Trigonal Ba3FeRuZnO9 from first principles

This crystal was modelled from Ba3Ru2ZnO9 (P-3m1) by replacing 50% of the Ru by Fe in an ordered pattern.

Structure relaxed by r2SCAN in the program VASP. Also run on that structure: vdW-DF2 (VASP). Relaxed separately: PBEsol (GPAW) and the machine-learned potential SevenNet-0.

Computing times, on virtual CPUs of a shared Intel Xeon server
Method | k-points | One run
r2SCAN (VASP) | 7×7×5 | not given
r2SCAN (GPAW) | 7×7×5 | 17 min on 8 CPUs
PBEsol (GPAW) | 7×7×5 | 8 min on 8 CPUs
vdW-DF2 (VASP) | 7×7×5 | not given
HSE06 (VASP) | 4×4×3 | not given
SevenNet-0 | n/a | under 1 s on 1 CPU
PBEsol+DMFT (w2dynamics) | 8×8×6 | not given
One run is the wall time to compute the 15-atom cell from scratch, at fixed geometry with those k-points, plus any analysis of its bands, orbitals and charges, which differs between methods. DMFT's k-points and times are for primitive cells, which can have fewer atoms, and one run covers its bands and all the iterations of its loop.

r2SCAN often misses the gap of magnetic compounds like this one. vdW-DF2 is the second nonlocal van der Waals functional, made for molecules. The density of states is a broadened average over interpolated bands, and can be 20% or more from the value at the Fermi level itself. Bulk Ba3FeRuZnO9 was computed with parallel spins. At its relaxed geometry under PBEsol, one antiparallel start ends about 75 meV per magnetic atom lower, so the moment, gap and stability given are not the ground state's.

Property | r2SCAN | PBEsol | SevenNet-0 | vdW-DF2
Formation energy (eV/atom) | −2.137 | −1.911 | n/a | n/a
Spin moment per atom (μB) | 0.40 | 0.39 | n/a | 0.37
Volume per atom (Å³) | 12.82 | 12.62 | 13.75 | n/a
Density of states within 0.4 eV of E_F (states/eV per atom) | 0.28 | 0.44 | n/a | 0.47

It has no band gap in r2SCAN, and the states at the Fermi level are mainly O p and Ru d. Dynamical mean-field theory (PBEsol+DMFT in w2dynamics; U = 7.2 eV and J = 0.82 eV on Fe d; U = 4.8 eV and J = 0.62 eV on Ru d; a static U of 8 eV on O p) describes the paramagnet at 600 K. Such results depend on U and J. The paramagnet is an insulator, but the Monte Carlo doesn't settle the size of its gap. It has unscreened d moments of up to 3.0 μB.

At 0 K, SevenNet-0 finds it unstable, with imaginary vibration at the zone centre (down to 96i cm⁻¹). Its r2SCAN energy of mixing from Ba3Ru2ZnO9 and Ba3Fe2ZnO9 in the P-3m1 structure is −33 meV/atom.

Trigonal, P3m1 (No. 156), with a = 5.653 Å, c = 6.949 Å
O 3d (0.0022, 0.5011, 0.002), 3d (0.1765, 0.3529, 0.681), 3d (0.3454, 0.1727, 0.326)
Zn 1a (0, 0, 0.496)
Fe 1b (1/3, 2/3, 0.817)
Ru 1c (2/3, 1/3, 0.163)
Ba 1a (0, 0, 0.000), 1b (1/3, 2/3, 0.330), 1c (2/3, 1/3, 0.664)